Mn2Nb5 (R-3m)

This crystal was derived from Ta2Nb5 (R-3m) by replacing Ta by Hf, then replacing Hf by Mn.

Method
r2SCAN: meta-GGA DFT, gave the structure
PBEsol: plane-wave DFT, relaxed for itself
SevenNet-l3i5: machine-learned potential, relaxed for itself

Computing times, on virtual CPUs of a shared AMD EPYC server
Method | k-points | One run
r2SCAN | 10×10×10 | 59 s on 1 CPU
PBEsol | 10×10×10 | 52 s on 1 CPU
r2SCAN+rVV10 | 10×10×10 | 40 s on 1 CPU
SevenNet-l3i5 | n/a | under 1 s on 1 CPU
One run is the wall time to compute the 7-atom cell from scratch, at fixed geometry with those k-points, plus any analysis of its bands, orbitals and charges, which differs between methods.

The properties listed below are for a state with no moment on Mn. The formation energy's elemental references include antiferromagnetic fcc Mn. The density of states is a broadened average over interpolated bands, and can be 20% or more from the value at the Fermi level itself.

Properties
Property | r2SCAN | PBEsol | SevenNet-l3i5
Formation energy (eV/atom) | 0.198 | 0.056 | 0.162
Volume per atom (Å³) | 15.79 | 15.42 | 16.15
Bulk modulus (GPa) | n/a | 205 | 184
Density of states at E_F (states/eV per atom) | 0.76 | 0.79 | n/a
Shear modulus (GPa) | n/a | 67 | 27
Debye temperature from elasticity (K) | n/a | 371 | 241
Highest phonon at Γ (cm⁻¹) | 265 | 267 | 242

It has no band gap in r2SCAN, and the states at the Fermi level are mainly Nb d and Mn d.

Stability
At 0 K, r2SCAN finds no imaginary vibration at the zone centre. In r2SCAN it is unstable against its elements.

Structure
data_Mn2Nb5
_symmetry_space_group_name_H-M 'R-3m'
_symmetry_Int_Tables_number 166
_cell_length_a 4.484
_cell_length_b 4.484
_cell_length_c 19.037
_cell_angle_alpha 90
_cell_angle_beta 90
_cell_angle_gamma 120
loop_
_atom_site_label
_atom_site_fract_x
_atom_site_fract_y
_atom_site_fract_z
Nb1 0 0 0
Nb2 0 0 0.28
Nb3 0 0 0.4324
Mn1 0 0 0.1437